Relaxed structures: Al2Pb

In Al2Pb, every Al atom was replaced by Mg or Ga. Each began in the structure of Al2Pb, and the atoms and the lattice relaxed within its symmetry.

Al2Pb (P-3m1), unstable to distortion according to a learned potential, relaxed in PBEsol (Quantum ESPRESSO):
{"group": "P-3m1", "cell": {"a": 3.209, "c": 7.374}, "sites": [["Al", "2d", "1/3", "2/3", 0.6408], ["Pb", "1a", 0, 0, 0]]}

Al2Pb (P-3m1), unstable to distortion according to a learned potential, relaxed in PBEsol+D3(BJ) (GPAW):
{"group": "P-3m1", "cell": {"a": 3.161, "c": 7.266}, "sites": [["Al", "2d", "1/3", "2/3", 0.642], ["Pb", "1a", 0, 0, 0]]}

Al2Pb (P-3m1), unstable to distortion according to a learned potential, relaxed in LAK (VASP):
{"group": "P-3m1", "cell": {"a": 3.252, "c": 7.559}, "sites": [["Al", "2d", "1/3", "2/3", 0.6348], ["Pb", "1a", 0, 0, 0]]}

Al2Pb (P-3m1), unstable to distortion according to a learned potential, relaxed in LDA (SIESTA):
{"group": "P-3m1", "cell": {"a": 3.206, "c": 7.304}, "sites": [["Al", "2d", "1/3", "2/3", 0.6413], ["Pb", "1a", 0, 0, 0]]}

Mg2Pb (P-3m1), relaxed in PBEsol (Quantum ESPRESSO):
{"group": "P-3m1", "cell": {"a": 3.391, "c": 7.525}, "sites": [["Mg", "2d", "1/3", "2/3", 0.6656], ["Pb", "1a", 0, 0, 0]]}

Mg2Pb (P-3m1), relaxed in PBEsol+D3(BJ) (GPAW):
{"group": "P-3m1", "cell": {"a": 3.342, "c": 7.304}, "sites": [["Mg", "2d", "1/3", "2/3", 0.6652], ["Pb", "1a", 0, 0, 0]]}

Mg2Pb (P-3m1), relaxed in LAK (VASP):
{"group": "P-3m1", "cell": {"a": 3.444, "c": 7.734}, "sites": [["Mg", "2d", "1/3", "2/3", 0.6594], ["Pb", "1a", 0, 0, 0]]}

Mg2Pb (P-3m1), relaxed in LDA (SIESTA):
{"group": "P-3m1", "cell": {"a": 3.366, "c": 7.451}, "sites": [["Mg", "2d", "1/3", "2/3", 0.6647], ["Pb", "1a", 0, 0, 0]]}

Ga2Pb (P-3m1), unstable to distortion according to a learned potential, relaxed in PBEsol (Quantum ESPRESSO):
{"group": "P-3m1", "cell": {"a": 3.501, "c": 6.446}, "sites": [["Ga", "2d", "1/3", "2/3", 0.6384], ["Pb", "1a", 0, 0, 0]]}

Ga2Pb (P-3m1), unstable to distortion according to a learned potential, relaxed in PBEsol+D3(BJ) (GPAW):
{"group": "P-3m1", "cell": {"a": 3.437, "c": 6.397}, "sites": [["Ga", "2d", "1/3", "2/3", 0.6405], ["Pb", "1a", 0, 0, 0]]}

Ga2Pb (P-3m1), unstable to distortion according to a learned potential, relaxed in LAK (VASP):
{"group": "P-3m1", "cell": {"a": 3.722, "c": 6.524}, "sites": [["Ga", "2d", "1/3", "2/3", 0.632], ["Pb", "1a", 0, 0, 0]]}

Ga2Pb (P-3m1), unstable to distortion according to a learned potential, relaxed in LDA (SIESTA):
{"group": "P-3m1", "cell": {"a": 3.509, "c": 6.331}, "sites": [["Ga", "2d", "1/3", "2/3", 0.6383], ["Pb", "1a", 0, 0, 0]]}

Ga2Pb (P-3m1), held on the lattice of Al2Pb, relaxed in r2SCAN (VASP):
{"group": "P-3m1", "cell": {"a": 3.219, "c": 7.428}, "sites": [["Ga", "2d", "1/3", "2/3", 0.6403], ["Pb", "1a", 0, 0, 0]]}

Ga2Pb (P-3m1), held on the lattice of Al2Pb, relaxed in PBEsol (Quantum ESPRESSO):
{"group": "P-3m1", "cell": {"a": 3.209, "c": 7.374}, "sites": [["Ga", "2d", "1/3", "2/3", 0.6431], ["Pb", "1a", 0, 0, 0]]}

Ga2Pb (P-3m1), held on the lattice of Al2Pb, relaxed in PBEsol+D3(BJ) (GPAW):
{"group": "P-3m1", "cell": {"a": 3.161, "c": 7.266}, "sites": [["Ga", "2d", "1/3", "2/3", 0.6442], ["Pb", "1a", 0, 0, 0]]}

Ga2Pb (P-3m1), held on the lattice of Al2Pb, relaxed in LAK (VASP):
{"group": "P-3m1", "cell": {"a": 3.252, "c": 7.559}, "sites": [["Ga", "2d", "1/3", "2/3", 0.6366], ["Pb", "1a", 0, 0, 0]]}

Ga2Pb (P-3m1), held on the lattice of Al2Pb, relaxed in LDA (SIESTA):
{"group": "P-3m1", "cell": {"a": 3.206, "c": 7.303}, "sites": [["Ga", "2d", "1/3", "2/3", 0.6429], ["Pb", "1a", 0, 0, 0]]}
